Computed properties of CsRb3Co2O4 (Amm2)

This crystal was derived from Cs2NiO2 (I4/mmm) by replacing 75% of the Cs by Rb in an ordered pattern, then replacing Ni by Co.

Method
Structure relaxed by r2SCAN in our DFT code. Relaxed separately: the hybrid HSE06 (our DFT code).

Computing times, on virtual CPUs of a shared Intel Xeon server
Method | k-points | One run
r2SCAN (our DFT code) | 6×6×6 | 4.8 min on 2 CPUs
r2SCAN+rVV10 (our DFT code) | 6×6×6 | 2.4 min on 2 CPUs
Hartree-Fock (VASP) | 3×3×3 | not given
HSE06 (our DFT code) | 6×6×6 | 2.6 min on 12 CPUs
One run is the wall time to compute the 10-atom cell from scratch, at fixed geometry with those k-points, plus any analysis of its bands, orbitals and charges, which differs between methods.

Bulk CsRb3Co2O4 was computed with parallel spins. At its relaxed geometry under PBEsol, the lower of two antiparallel starts ends within 15 meV per magnetic atom, so the true order is left open.

Structure
data_CsRb3Co2O4
_symmetry_space_group_name_H-M 'Amm2'
_symmetry_Int_Tables_number 38
_cell_length_a 5.961
_cell_length_b 5.973
_cell_length_c 13.509
_cell_angle_alpha 90
_cell_angle_beta 90
_cell_angle_gamma 90
loop_
_atom_site_label
_atom_site_fract_x
_atom_site_fract_y
_atom_site_fract_z
O1 0 0 0.13
O2 0.5 0 0.6222
O3 0.5 0 0.3685
O4 0 0 0.8769
Co1 0 0 0.0034
Co2 0.5 0 0.4955
Rb1 0 0 0.3457
Rb2 0.5 0 0.8429
Rb3 0.5 0 0.1551
Cs1 0 0 0.6598

Stability
At 0 K, r2SCAN finds no imaginary vibration at the zone centre, though PBEsol in our DFT code finds it unstable, with imaginary vibration at the zone centre (down to 65i cm⁻¹).

Properties
Method | Band gap (eV) | Formation energy (eV/atom) | Spin moment per atom (μB) | Volume per atom (Å³)
r2SCAN | 0.60 | −1.299 | 0.60 | 24.05
HSE06 | 2.56 | −1.304 | 0.60 | 24.63

In r2SCAN the valence edge is mainly Co d and Co s; the conduction edge is mainly Co d. Hartree-Fock typically makes a semiconductor's gap 5.9 eV too wide. Hartree-Fock in the program VASP disagrees on the band gap, giving 10.54 eV. Local-orbital LDA in the program CP2K has no result, as it didn't converge within the allowed steps. PBEsol+DMFT in the program w2dynamics has no result, as its self-consistent loop didn't settle.